Relaxed structures: IrRhNi2Al4

The outermost plane of Al on both faces of a (11-20) film of IrRhNi2Al4 was replaced by Co, Ga or Ag. The film has 32 atoms in its cell. They relaxed, at the in-plane lattice that an earlier step gave it.

A (11-20) film of IrRhNi2Al4, about 8 Å thick ({110} on the underlying cubic axes), relaxed in PBEsol:
32
Lattice="7.19 0 0 -2.3972 6.7794 0 0 0 19.2275" pbc="T T F"
Al 6 0.843 6.396
Al 3.595 2.544 6.399
Al 1.198 4.235 6.399
Al -1.208 5.937 6.396
Ir 3.595 0 6.576
Ni 1.203 1.689 6.645
Rh -1.199 3.39 6.587
Ni 3.59 5.09 6.645
Rh 0 0 8.605
Al 2.409 0.832 8.567
Ni 4.792 1.701 8.624
Al -0.017 2.547 8.561
Ir 2.396 3.39 8.591
Al 4.81 4.233 8.561
Ni 0.001 5.078 8.624
Al 2.383 5.948 8.567
Ir 3.595 0 10.636
Ni 1.2 1.688 10.603
Rh -1.199 3.39 10.623
Ni 3.593 5.091 10.603
Al 6.008 0.843 10.667
Al 3.582 2.558 10.66
Al 1.211 4.222 10.66
Al -1.215 5.937 10.667
Rh 0 0 12.64
Ni 4.788 1.701 12.582
Ni 0.005 5.079 12.582
Ir 2.396 3.39 12.651
Al 2.396 0.845 12.828
Al -0.009 2.547 12.831
Al 4.802 4.232 12.831
Al 2.396 5.934 12.828

A (11-20) film of IrRhNi2Al4, about 8 Å thick ({110} on the underlying cubic axes), with Co for the outermost Al, spin-polarized, relaxed in PBEsol:
32
Lattice="7.19 0 0 -2.3972 6.7794 0 0 0 19.4356" pbc="T T F"
Ir 3.595 0 6.72
Co 5.862 0.92 6.711
Co 3.72 2.435 6.702
Rh -1.199 3.39 6.707
Co 1.073 4.344 6.702
Co -1.07 5.86 6.711
Ni 1.231 1.675 6.805
Ni 3.562 5.104 6.805
Rh 0 0 8.624
Ir 2.396 3.39 8.578
Al 2.426 0.816 8.705
Al -0.035 2.556 8.664
Al 4.828 4.223 8.664
Al 2.367 5.963 8.705
Ni 4.799 1.696 8.793
Ni -0.006 5.083 8.793
Ni 1.193 1.693 10.643
Ni 3.6 5.086 10.643
Al 3.565 2.573 10.731
Al 1.227 4.206 10.731
Al 6.027 0.834 10.772
Rh -1.199 3.39 10.812
Al -1.234 5.946 10.772
Ir 3.595 0 10.857
Ni 4.76 1.715 12.631
Ni 0.032 5.065 12.631
Rh 0 0 12.729
Co 2.271 0.954 12.733
Co 0.129 2.47 12.725
Ir 2.396 3.39 12.716
Co 4.664 4.31 12.725
Co 2.521 5.825 12.733

A (11-20) film of IrRhNi2Al4, about 8 Å thick ({110} on the underlying cubic axes), with Ga for the outermost Al, relaxed in PBEsol:
32
Lattice="7.19 0 0 -2.3972 6.7794 0 0 0 19.4356" pbc="T T F"
Ga 6.019 0.831 6.434
Ga 3.582 2.556 6.423
Ga 1.211 4.223 6.423
Ga -1.226 5.948 6.434
Ir 3.595 0 6.674
Ni 1.204 1.691 6.745
Rh -1.199 3.39 6.681
Ni 3.589 5.088 6.745
Rh 0 0 8.728
Al 2.411 0.832 8.675
Ni 4.792 1.703 8.72
Al -0.017 2.548 8.667
Ir 2.396 3.39 8.713
Al 4.81 4.231 8.667
Ni 0.001 5.077 8.72
Al 2.381 5.948 8.675
Ir 3.595 0 10.723
Ni 1.199 1.687 10.716
Rh -1.199 3.39 10.708
Ni 3.594 5.092 10.716
Al 6.008 0.841 10.769
Al 3.58 2.558 10.761
Al 1.213 4.222 10.761
Al -1.216 5.938 10.769
Ni 4.787 1.699 12.691
Ni 0.006 5.081 12.691
Rh 0 0 12.755
Ir 2.396 3.39 12.762
Ga 2.409 0.834 13.013
Ga -0.028 2.558 13.002
Ga 4.821 4.221 13.002
Ga 2.384 5.946 13.013

A (11-20) film of IrRhNi2Al4, about 8 Å thick ({110} on the underlying cubic axes), with Ag for the outermost Al, relaxed in PBEsol:
32
Lattice="7.19 0 0 -2.3972 6.7794 0 0 0 19.4356" pbc="T T F"
Ag 3.58 2.576 6.192
Ag 1.213 4.203 6.192
Ag 6.046 0.833 6.251
Ag -1.253 5.946 6.251
Ir 3.595 0 6.846
Ni 1.262 1.667 6.891
Rh -1.199 3.39 6.861
Ni 3.531 5.112 6.891
Rh 0 0 8.647
Ni 4.796 1.699 8.636
Ir 2.396 3.39 8.581
Ni -0.003 5.081 8.636
Al 2.421 0.821 8.804
Al -0.014 2.541 8.76
Al 4.807 4.238 8.76
Al 2.372 5.958 8.804
Al 3.571 2.569 10.632
Al 1.222 4.211 10.632
Al 6.005 0.849 10.676
Al -1.212 5.931 10.676
Ni 1.195 1.691 10.8
Rh -1.199 3.39 10.789
Ni 3.597 5.088 10.8
Ir 3.595 0 10.854
Ni 4.729 1.722 12.545
Ni 0.063 5.057 12.545
Rh 0 0 12.574
Ir 2.396 3.39 12.59
Ag 2.411 0.813 13.244
Ag -0.054 2.556 13.185
Ag 4.847 4.223 13.185
Ag 2.382 5.966 13.244
